Relaxed structures: BiSbSe3

Sheets with different numbers of (001) layers were taken from layered BiSbSe3, stacked as in the bulk. Indices refer to the conventional cell of the ordered crystal (Cm). Each sheet stands free in vacuum, and its atoms and in-plane lattice relaxed.

A sheet of BiSbSe3 (Cm), 1 layer, unstable to distortion according to a learned potential, relaxed in PBE+D3(BJ) (GPAW):
10
Lattice="3.9701 0 0 -1.9851 7.2433 0 0 0 19.8237" pbc="T T F"
Se 1.985 0.636 6.317
Se 1.985 4.58 6.557
Sb 1.985 6.906 7.825
Sb 0 3.308 8.077
Se 0 5.267 9.809
Se 1.985 2.006 9.886
Bi 0 0.418 11.761
Bi 1.985 4.022 11.791
Se 0 2.642 13.33
Se 0 6.433 13.281

A sheet of BiSbSe3 (Cm), 2 layers, relaxed in PBE+D3(BJ) (GPAW):
20
Lattice="3.9837 0 0 -1.9918 7.2827 0 0 0 28.9643" pbc="T T F"
Se 1.992 0.629 6.3
Se 1.992 4.621 6.554
Sb 1.992 6.96 7.81
Sb 0 3.351 8.064
Se 0 5.308 9.804
Se 1.992 2.068 9.883
Bi 0 0.511 11.689
Bi 1.992 4.123 11.791
Se 0 6.464 13.149
Se 0 2.715 13.326
Se 1.992 1.326 15.653
Se 1.992 5.205 15.692
Sb 0 0.201 17.075
Sb 0 3.891 17.197
Se 0 5.865 18.942
Se 1.992 2.633 19.016
Bi 0 1.018 20.914
Bi 1.992 4.637 20.923
Se 0 7.094 22.43
Se 0 3.265 22.459
